Relaxed structures: Mg14InGa

In Mg14InGa, one Ga atom in 4 was replaced by Li, Al or Pb. All runs used one cell of 64 atoms, in which the atoms and the lattice relaxed.

Mg14InGa (P4/mmm), relaxed in HSE06:
{"group": "P4/mmm", "cell": {"a": 6.322, "c": 8.938}, "sites": [["Ga", "1d", 0.5, 0.5, 0.5], ["In", "1b", 0, 0, 0.5], ["Mg", "1a", 0, 0, 0], ["Mg", "1c", 0.5, 0.5, 0], ["Mg", "2e", 0, 0.5, 0.5], ["Mg", "2f", 0, 0.5, 0], ["Mg", "8r", 0.2536, 0.2536, 0.2583]]}

Li substituting for Ga in Mg14InGa (P4/mmm), 1 in 4, relaxed in r2SCAN:
{"group": "I4/mmm", "cell": {"a": 12.586, "c": 17.841}, "sites": [["Ga", "2b", 0, 0, 0.5], ["Ga", "4c", 0, 0.5, 0], ["In", "8h", 0.2497, 0.2497, 0.5], ["Li", "2a", 0, 0, 0], ["Mg", "4d", 0, 0.5, 0.25], ["Mg", "4e", 0, 0, 0.2489], ["Mg", "8f", 0.25, 0.25, 0.25], ["Mg", "8i", 0, 0.255, 0], ["Mg", "8j", 0, 0.2511, 0.5], ["Mg", "16m", 0.1235, 0.1235, 0.3784], ["Mg", "16m", 0.1253, 0.1253, 0.1224], ["Mg", "16n", 0, 0.2506, 0.2501], ["Mg", "32o", 0.1225, 0.3763, 0.3782]]}

Li substituting for Ga in Mg14InGa (P4/mmm), 1 in 4, relaxed in PBEsol:
{"group": "I4/mmm", "cell": {"a": 12.593, "c": 17.768}, "sites": [["Ga", "2a", 0, 0, 0], ["Ga", "4c", 0, 0.5, 0], ["In", "8h", 0.2496, 0.2496, 0], ["Li", "2b", 0, 0, 0.5], ["Mg", "4d", 0, 0.5, 0.25], ["Mg", "4e", 0, 0, 0.251], ["Mg", "8f", 0.25, 0.25, 0.25], ["Mg", "8i", 0, 0.2508, 0], ["Mg", "8j", 0, 0.2543, 0.5], ["Mg", "16m", 0.1235, 0.1235, 0.1215], ["Mg", "16m", 0.1252, 0.1252, 0.3779], ["Mg", "16n", 0, 0.2507, 0.2499], ["Mg", "32o", 0.1226, 0.3764, 0.1217]]}

Li substituting for Ga in Mg14InGa (P4/mmm), 1 in 4, relaxed in HSE06:
{"group": "I4/mmm", "cell": {"a": 12.66, "c": 17.928}, "sites": [["Ga", "2b", 0, 0, 0.5], ["Ga", "4c", 0, 0.5, 0], ["In", "8h", 0.2498, 0.2498, 0.5], ["Li", "2a", 0, 0, 0], ["Mg", "4d", 0, 0.5, 0.25], ["Mg", "4e", 0, 0, 0.249], ["Mg", "8f", 0.25, 0.25, 0.25], ["Mg", "8i", 0, 0.2548, 0], ["Mg", "8j", 0, 0.2513, 0.5], ["Mg", "16m", 0.1235, 0.1235, 0.3785], ["Mg", "16m", 0.1253, 0.1253, 0.1222], ["Mg", "16n", 0, 0.2509, 0.2501], ["Mg", "32o", 0.1225, 0.3764, 0.3782]]}

Al substituting for Ga in Mg14InGa (P4/mmm), 1 in 4, relaxed in r2SCAN:
{"group": "I4/mmm", "cell": {"a": 12.573, "c": 17.804}, "sites": [["Al", "2a", 0, 0, 0], ["Ga", "2b", 0, 0, 0.5], ["Ga", "4c", 0, 0.5, 0], ["In", "8h", 0.2498, 0.2498, 0.5], ["Mg", "4d", 0, 0.5, 0.25], ["Mg", "4e", 0, 0, 0.2501], ["Mg", "8f", 0.25, 0.25, 0.25], ["Mg", "8i", 0, 0.2494, 0], ["Mg", "8j", 0, 0.2499, 0.5], ["Mg", "16m", 0.1233, 0.1233, 0.379], ["Mg", "16m", 0.1236, 0.1236, 0.1213], ["Mg", "16n", 0, 0.2503, 0.2501], ["Mg", "32o", 0.1232, 0.3767, 0.3791]]}

Al substituting for Ga in Mg14InGa (P4/mmm), 1 in 4, relaxed in PBEsol:
{"group": "I4/mmm", "cell": {"a": 12.563, "c": 17.785}, "sites": [["Al", "2a", 0, 0, 0], ["Ga", "2b", 0, 0, 0.5], ["Ga", "4c", 0, 0.5, 0], ["In", "8h", 0.2498, 0.2498, 0.5], ["Mg", "4d", 0, 0.5, 0.25], ["Mg", "4e", 0, 0, 0.2501], ["Mg", "8f", 0.25, 0.25, 0.25], ["Mg", "8i", 0, 0.2495, 0], ["Mg", "8j", 0, 0.2499, 0.5], ["Mg", "16m", 0.1233, 0.1233, 0.3791], ["Mg", "16m", 0.1236, 0.1236, 0.1213], ["Mg", "16n", 0, 0.2502, 0.2501], ["Mg", "32o", 0.1232, 0.3768, 0.3791]]}

Al substituting for Ga in Mg14InGa (P4/mmm), 1 in 4, relaxed in HSE06:
{"group": "I4/mmm", "cell": {"a": 12.643, "c": 17.902}, "sites": [["Al", "2a", 0, 0, 0], ["Ga", "2b", 0, 0, 0.5], ["Ga", "4c", 0, 0.5, 0], ["In", "8h", 0.2497, 0.2497, 0.5], ["Mg", "4d", 0, 0.5, 0.25], ["Mg", "4e", 0, 0, 0.2502], ["Mg", "8f", 0.25, 0.25, 0.25], ["Mg", "8i", 0, 0.2491, 0], ["Mg", "8j", 0, 0.2499, 0.5], ["Mg", "16m", 0.1232, 0.1232, 0.3791], ["Mg", "16m", 0.1234, 0.1234, 0.1211], ["Mg", "16n", 0, 0.2503, 0.2501], ["Mg", "32o", 0.1232, 0.3768, 0.1207]]}

Pb substituting for Ga in Mg14InGa (P4/mmm), 1 in 4, relaxed in r2SCAN:
{"group": "I4/mmm", "cell": {"a": 12.605, "c": 17.845}, "sites": [["Ga", "2b", 0, 0, 0.5], ["Ga", "4c", 0, 0.5, 0], ["In", "8h", 0.2496, 0.2496, 0], ["Mg", "4d", 0, 0.5, 0.25], ["Mg", "4e", 0, 0, 0.2501], ["Mg", "8f", 0.25, 0.25, 0.25], ["Mg", "8i", 0, 0.2564, 0], ["Mg", "8j", 0, 0.2503, 0.5], ["Mg", "16m", 0.1233, 0.1233, 0.3794], ["Mg", "16m", 0.1265, 0.1265, 0.1239], ["Mg", "16n", 0, 0.2503, 0.2505], ["Mg", "32o", 0.1227, 0.3764, 0.3785], ["Pb", "2a", 0, 0, 0]]}

Pb substituting for Ga in Mg14InGa (P4/mmm), 1 in 4, relaxed in PBEsol:
{"group": "I4/mmm", "cell": {"a": 12.591, "c": 17.841}, "sites": [["Ga", "2b", 0, 0, 0.5], ["Ga", "4c", 0, 0.5, 0], ["In", "8h", 0.2497, 0.2497, 0], ["Mg", "4d", 0, 0.5, 0.25], ["Mg", "4e", 0, 0, 0.25], ["Mg", "8f", 0.25, 0.25, 0.25], ["Mg", "8i", 0, 0.2561, 0], ["Mg", "8j", 0, 0.2501, 0.5], ["Mg", "16m", 0.1232, 0.1232, 0.3794], ["Mg", "16m", 0.1265, 0.1265, 0.124], ["Mg", "16n", 0, 0.2503, 0.2505], ["Mg", "32o", 0.1226, 0.3765, 0.3786], ["Pb", "2a", 0, 0, 0]]}

Pb substituting for Ga in Mg14InGa (P4/mmm), 1 in 4, relaxed in HSE06:
{"group": "I4/mmm", "cell": {"a": 12.669, "c": 17.956}, "sites": [["Ga", "2b", 0, 0, 0.5], ["Ga", "4c", 0, 0.5, 0], ["In", "8h", 0.2496, 0.2496, 0], ["Mg", "4d", 0, 0.5, 0.25], ["Mg", "4e", 0, 0, 0.2501], ["Mg", "8f", 0.25, 0.25, 0.25], ["Mg", "8i", 0, 0.2561, 0], ["Mg", "8j", 0, 0.2502, 0.5], ["Mg", "16m", 0.1232, 0.1232, 0.3796], ["Mg", "16m", 0.1264, 0.1264, 0.1238], ["Mg", "16n", 0, 0.2502, 0.2505], ["Mg", "32o", 0.1227, 0.3765, 0.3786], ["Pb", "2a", 0, 0, 0]]}
